Relaxed structures: AlIn2GaN4

In AlIn2GaN4, every Al atom was replaced by Sc or Y. Each began in the structure of AlIn2GaN4, and the atoms and the lattice relaxed within its symmetry.

ScIn2GaN4 (Cm), relaxed in PBE:
{"group": "Cm", "cell": {"a": 12.655, "b": 3.478, "c": 6.003, "beta": 118.22}, "sites": [["Ga", "2a", 0.254, 0.5, 0.4152], ["In", "2a", 0.0055, 0, 0.3371], ["In", "2a", 0.2481, 0, 0.9225], ["N", "2a", 0.1835, 0.5, 0.0404], ["N", "2a", 0.2026, 0, 0.5179], ["N", "2a", 0.4326, 0.5, 0.6015], ["N", "2a", 0.4409, 0, 0.1015], ["Sc", "2a", 0.4928, 0, 0.824]]}

YIn2GaN4 (Cm), relaxed in PBE:
{"group": "Cm", "cell": {"a": 12.9, "b": 3.568, "c": 6.125, "beta": 118.19}, "sites": [["Ga", "2a", 0.2518, 0.5, 0.4088], ["In", "2a", 0.0054, 0, 0.3402], ["In", "2a", 0.252, 0, 0.9284], ["N", "2a", 0.1911, 0.5, 0.0436], ["N", "2a", 0.202, 0, 0.519], ["N", "2a", 0.4245, 0.5, 0.581], ["N", "2a", 0.4415, 0, 0.1186], ["Y", "2a", 0.4916, 0, 0.8204]]}

ScIn2GaN4 (Cm), held on the lattice of AlIn2GaN4, relaxed in PBE:
{"group": "Cm", "cell": {"a": 12.37, "b": 3.36, "c": 5.868, "beta": 117.86}, "sites": [["Ga", "2a", 0.2461, 0, 0.908], ["In", "2a", 0.2518, 0.5, 0.4273], ["In", "2a", 0.4923, 0.5, 0.325], ["N", "2a", 0.0599, 0.5, 0.2198], ["N", "2a", 0.0684, 0, 0.7331], ["N", "2a", 0.2961, 0.5, 0.1123], ["N", "2a", 0.3178, 0, 0.6762], ["Sc", "2a", 0.0076, 0.5, 0.8384]]}
